Relaxed structures: TaNb2CN2

In strained TaNb2CN2, one C atom in 4 was replaced by B, O or P. All runs used one cell of 24 atoms, in which the atoms and the lattice normal to the strained plane relaxed.

TaNb2CN2 (C2), under +2.4% of biaxial strain in the (100) plane (on the ordered crystal's own axes), relaxed in LDA (VASP):
{"group": "C2", "cell": {"a": 6.315, "b": 5.227, "c": 4.193, "beta": 107.11}, "sites": [["C", "2a", 0, 0.999, 0], ["N", "4c", 0.1683, 0.5016, 0.3352], ["Nb", "4c", 0.1656, 0.3325, 0.8325], ["Ta", "2b", 0, 0.8328, 0.5]]}

B substituting for C in TaNb2CN2 (C2), under +2.4% of biaxial strain in the (100) plane (on the ordered crystal's own axes), 1 in 4, relaxed in LDA (VASP):
24
Lattice="-2.3416 0 6.0543 4.193 5.2268 0 -4.193 5.2268 0" pbc="T T T"
Ta -2.096 4.34 0
Ta 2.096 4.344 0
C -0.006 10.441 0.006
N -1.105 2.622 1.017
Nb -3.178 6.948 0.996
Nb 1.014 6.97 0.996
N -1.082 7.844 1.018
Nb -0.089 4.371 2.022
N -2.175 5.231 2.001
N 2.016 5.241 2.002
Nb -0.086 9.582 2.027
Ta -1.192 1.737 3.034
C -3.267 2.619 3.027
B 0.926 2.62 3.027
Ta -1.15 6.964 3.02
Nb -2.256 4.355 4.027
Nb 1.94 4.371 4.032
N -4.359 5.231 4.054
N -0.164 5.241 4.053
N -1.26 2.618 5.036
N -1.237 7.848 5.038
Nb -3.357 6.948 5.058
Nb 0.838 6.97 5.058
C -2.336 5.214 6.048

O substituting for C in TaNb2CN2 (C2), under +2.4% of biaxial strain in the (100) plane (on the ordered crystal's own axes), 1 in 4, relaxed in LDA (VASP):
24
Lattice="-2.3105 0 6.0243 4.193 5.2268 0.021 -4.193 5.2268 -0.021" pbc="T T T"
Ta -2.096 4.36 -0.011
Ta 2.096 4.353 0.011
C -0.012 5.233 0.005
Nb 1.012 1.733 0.99
N -1.076 2.624 1.023
Nb 1.01 6.96 1
N -1.108 7.842 1.02
Nb -0.082 4.366 2.004
N 2.02 5.23 2.023
N -2.158 5.253 1.997
Nb -0.072 9.577 2.018
Ta -1.192 1.724 3.007
Ta -1.118 6.951 3.017
O -3.252 7.828 3.002
C 0.941 7.818 3.023
Nb -2.239 4.35 4.006
N -0.138 5.23 4.022
N -4.346 5.253 4.006
Nb -2.228 9.593 4.02
Nb -3.321 1.734 5.024
N -1.203 2.615 5.004
Nb -3.322 6.96 5.034
N -1.235 7.85 5.001
C -6.491 5.233 5.998

P substituting for C in TaNb2CN2 (C2), under +2.4% of biaxial strain in the (100) plane (on the ordered crystal's own axes), 1 in 4, relaxed in LDA (VASP):
24
Lattice="-2.3279 0 6.15 4.193 5.2268 0.0093 -4.193 5.2268 -0.0093" pbc="T T T"
Ta -2.096 4.33 -0.005
Ta 2.096 4.349 0.005
C -0.017 10.432 0.019
Nb -3.175 6.915 0.921
N -1.119 2.621 1.014
Nb 1.022 6.976 1.009
N -1.078 7.845 1.043
Nb -0.117 4.439 2.012
N -2.176 5.229 2.025
N 2.013 5.239 2.037
Nb -4.272 4.355 2.051
Ta -1.262 1.707 3.08
C -3.26 2.631 3.07
P 0.933 2.618 3.08
Ta -1.066 6.934 3.07
Nb -2.249 4.355 4.09
Nb 1.982 4.439 4.148
N -4.345 5.229 4.116
N -0.148 5.239 4.123
Nb -3.35 1.75 5.141
N -1.25 2.619 5.107
N -1.209 7.848 5.135
Nb -3.346 6.915 5.22
C -2.311 5.205 6.131
